Relaxed structures: Ca5Ge3

One point defect at a time was put into Ca5Ge3: Ca vacancy (5-fold site); He interstitial. The perfect cell has 32 atoms. Its lattice was held, and the atoms relaxed.

A neutral Ca vacancy (5-fold site) in Ca5Ge3 (I4/mcm), 32-atom cell, relaxed in r2SCAN (our DFT code):
31
Lattice="-3.8458 -3.8458 -7.4023 -3.8458 -3.8458 7.4023 -7.6916 7.6916 0" pbc="T T T"
Ca -5.176 -1.33 -5.408
Ca -10.148 1.389 -5.355
Ge -3.841 -3.815 -3.766
Ge -7.661 0.004 -3.766
Ca -6.265 -2.419 -2.075
Ca -10.078 -1.281 -2.058
Ca -12.819 1.459 -2.058
Ca -2.5 -1.486 -2.035
Ca -5.332 1.346 -2.035
Ca -9.097 2.441 -1.941
Ge -6.872 -4.744 -0.151
Ge -8.59 -3.026 -0.151
Ge -2.891 0.955 -0.117
Ge -12.432 -0.895 0.024
Ge -4.678 -0.832 0.01
Ge -10.642 0.895 0.048
Ge -6.806 2.92 0.038
Ge -8.618 4.732 0.038
Ca -4.061 -3.703 0.489
Ca -7.549 -0.215 0.489
Ca -2.37 -1.279 2.05
Ca -5.125 1.476 2.05
Ca -10.243 -1.45 2.077
Ca -12.988 1.294 2.077
Ca -9.07 2.467 2.093
Ge -7.774 0.134 3.757
Ge -11.403 3.763 3.757
Ca -5.392 -1.546 4.856
Ca -10.175 1.363 5.342
Ca -3.844 -3.83 7.22
Ca -7.676 0.002 7.22

A neutral Ca vacancy (5-fold site) in Ca5Ge3 (I4/mcm), 32-atom cell, relaxed in PBEsol (our DFT code):
31
Lattice="-3.8103 -3.8103 -7.3176 -3.8103 -3.8103 7.3176 -7.6206 7.6206 0" pbc="T T T"
Ca -5.11 -1.3 -5.312
Ca -10.066 1.365 -5.268
Ge -3.802 -3.783 -3.713
Ge -7.594 0.008 -3.713
Ca -6.223 -2.413 -2.082
Ca -10.006 -1.268 -2.056
Ca -12.699 1.425 -2.056
Ca -2.475 -1.448 -2.036
Ca -5.258 1.336 -2.036
Ca -9.005 2.426 -1.952
Ge -6.804 -4.715 -0.149
Ge -8.525 -2.994 -0.149
Ge -2.854 0.956 -0.098
Ge -12.323 -0.893 0.02
Ge -4.638 -0.827 0.001
Ge -10.535 0.896 0.044
Ge -6.741 2.882 0.039
Ge -8.549 4.69 0.039
Ca -4.015 -3.683 0.438
Ca -7.494 -0.205 0.438
Ca -10.152 -1.412 2.076
Ca -2.37 -1.266 2.054
Ca -12.843 1.278 2.076
Ca -5.076 1.44 2.054
Ca -8.976 2.455 2.087
Ge -7.699 0.12 3.71
Ge -11.311 3.732 3.71
Ca -5.314 -1.503 4.815
Ca -10.101 1.33 5.266
Ca -3.805 -3.8 7.164
Ca -7.61 0.005 7.164

A neutral Ca vacancy (5-fold site) in Ca5Ge3 (I4/mcm), 32-atom cell, relaxed in LDA (CP2K):
31
Lattice="-3.7837 -3.7837 -7.2851 -3.7837 -3.7837 7.2851 -7.5673 7.5673 0" pbc="T T T"
Ca -5.071 -1.288 -5.289
Ca -9.993 1.358 -5.24
Ge -3.776 -3.756 -3.699
Ge -7.54 0.008 -3.699
Ca -6.178 -2.395 -2.077
Ca -2.457 -1.447 -2.031
Ca -9.928 -1.257 -2.049
Ca -5.23 1.327 -2.031
Ca -12.608 1.422 -2.049
Ca -8.945 2.406 -1.94
Ge -6.765 -4.678 -0.157
Ge -8.462 -2.981 -0.157
Ge -2.836 0.948 -0.106
Ge -12.233 -0.882 0.021
Ge -4.597 -0.813 0
Ge -10.464 0.886 0.046
Ge -6.696 2.864 0.041
Ge -8.487 4.655 0.041
Ca -4.006 -3.648 0.468
Ca -7.431 -0.223 0.468
Ca -2.348 -1.254 2.049
Ca -5.038 1.436 2.049
Ca -10.083 -1.406 2.073
Ca -12.757 1.268 2.073
Ca -8.914 2.437 2.078
Ge -7.647 0.124 3.694
Ge -11.227 3.704 3.694
Ca -5.288 -1.504 4.763
Ca -10.027 1.324 5.239
Ca -3.777 -3.772 7.124
Ca -7.555 0.006 7.124

A neutral He interstitial in Ca5Ge3 (I4/mcm), 32-atom cell, relaxed in r2SCAN (our DFT code):
{"group": "Amm2", "cell": {"a": 10.877, "b": 10.877, "c": 14.805}, "sites": [["Ca", "4c", 0.1798, 0, 0.3891], ["Ca", "4c", 0.1839, 0, 0.1124], ["Ca", "4c", 0.3203, 0, 0.6111], ["Ca", "4c", 0.3219, 0, 0.8891], ["Ca", "4d", 0, 0.1777, 0.6115], ["Ca", "4d", 0, 0.1843, 0.8874], ["Ca", "4e", 0.5, 0.1793, 0.3894], ["Ca", "4e", 0.5, 0.1802, 0.1106], ["Ca", "8f", 0.2505, 0.2497, 0.7501], ["Ge", "4c", 0.1174, 0, 0.752], ["Ge", "4c", 0.383, 0, 0.2501], ["Ge", "4d", 0, 0.117, 0.2481], ["Ge", "4e", 0.5, 0.1175, 0.7502], ["Ge", "8f", 0.2503, 0.2488, 0.5001], ["He", "2a", 0, 0, 0.9972]]}

A neutral He interstitial in Ca5Ge3 (I4/mcm), 32-atom cell, relaxed in PBEsol (our DFT code):
{"group": "Amm2", "cell": {"a": 10.777, "b": 10.777, "c": 14.635}, "sites": [["Ca", "4c", 0.1781, 0, 0.3905], ["Ca", "4c", 0.1834, 0, 0.1113], ["Ca", "4c", 0.3217, 0, 0.6098], ["Ca", "4c", 0.3236, 0, 0.8906], ["Ca", "4d", 0, 0.176, 0.61], ["Ca", "4d", 0, 0.1841, 0.8884], ["Ca", "4e", 0.5, 0.1779, 0.3909], ["Ca", "4e", 0.5, 0.1786, 0.1094], ["Ca", "8f", 0.2505, 0.2496, 0.7502], ["Ge", "4c", 0.118, 0, 0.7523], ["Ge", "4c", 0.3823, 0, 0.2505], ["Ge", "4d", 0, 0.1176, 0.2476], ["Ge", "4e", 0.5, 0.1182, 0.7501], ["Ge", "8f", 0.2501, 0.2491, 0.5001], ["He", "2a", 0, 0, 0.9961]]}
